Relaxed structures: CaB2SnO6

Hydrostatic pressure was applied to CaB2SnO6. The atoms and the lattice relaxed at each pressure.

CaB2SnO6 (R-3), relaxed in rSCAN (VASP):
{"group": "R-3", "cell": {"a": 4.864, "c": 16.036}, "sites": [["B", "6c", 0, 0, 0.2397], ["Ca", "3a", 0, 0, 0], ["O", "18f", 0.0293, 0.7332, 0.242], ["Sn", "3b", 0, 0, 0.5]]}

CaB2SnO6 (R-3), relaxed in optB88-vdW (CP2K):
{"group": "R-3", "cell": {"a": 4.918, "c": 16.176}, "sites": [["B", "6c", 0, 0, 0.24], ["Ca", "3a", 0, 0, 0], ["O", "18f", 0.0248, 0.7311, 0.2426], ["Sn", "3b", 0, 0, 0.5]]}

CaB2SnO6 (R-3), at 3 GPa, relaxed in PBEsol (VASP):
{"group": "R-3", "cell": {"a": 4.856, "c": 15.814}, "sites": [["B", "6c", 0, 0, 0.2402], ["Ca", "3a", 0, 0, 0], ["O", "18f", 0.0256, 0.7298, 0.2428], ["Sn", "3b", 0, 0, 0.5]]}

CaB2SnO6 (R-3), at 3 GPa, relaxed in optB88-vdW (CP2K):
{"group": "R-3", "cell": {"a": 4.894, "c": 15.93}, "sites": [["B", "6c", 0, 0, 0.2406], ["Ca", "3a", 0, 0, 0], ["O", "18f", 0.0242, 0.2941, 0.2431], ["Sn", "3b", 0, 0, 0.5]]}

CaB2SnO6 (R-3), at 6 GPa, relaxed in PBEsol (VASP):
{"group": "R-3", "cell": {"a": 4.838, "c": 15.588}, "sites": [["B", "6c", 0, 0, 0.2408], ["Ca", "3a", 0, 0, 0], ["O", "18f", 0.0251, 0.7291, 0.2433], ["Sn", "3b", 0, 0, 0.5]]}

CaB2SnO6 (R-3), at 6 GPa, relaxed in optB88-vdW (CP2K):
{"group": "R-3", "cell": {"a": 4.873, "c": 15.703}, "sites": [["B", "6c", 0, 0, 0.2411], ["Ca", "3a", 0, 0, 0], ["O", "18f", 0.0238, 0.7294, 0.2436], ["Sn", "3b", 0, 0, 0.5]]}

CaB2SnO6 (R-3), at 12 GPa, relaxed in PBEsol (VASP):
{"group": "R-3", "cell": {"a": 4.809, "c": 15.187}, "sites": [["B", "6c", 0, 0, 0.2419], ["Ca", "3a", 0, 0, 0], ["O", "18f", 0.0245, 0.2962, 0.2442], ["Sn", "3b", 0, 0, 0.5]]}

CaB2SnO6 (R-3), at 12 GPa, relaxed in rSCAN (VASP):
{"group": "R-3", "cell": {"a": 4.798, "c": 15.229}, "sites": [["B", "6c", 0, 0, 0.242], ["Ca", "3a", 0, 0, 0], ["O", "18f", 0.0272, 0.2966, 0.244], ["Sn", "3b", 0, 0, 0.5]]}

CaB2SnO6 (R-3), at 12 GPa, relaxed in optB88-vdW (CP2K):
{"group": "R-3", "cell": {"a": 4.841, "c": 15.289}, "sites": [["B", "6c", 0, 0, 0.2422], ["Ca", "3a", 0, 0, 0], ["O", "18f", 0.0237, 0.295, 0.2446], ["Sn", "3b", 0, 0, 0.5]]}
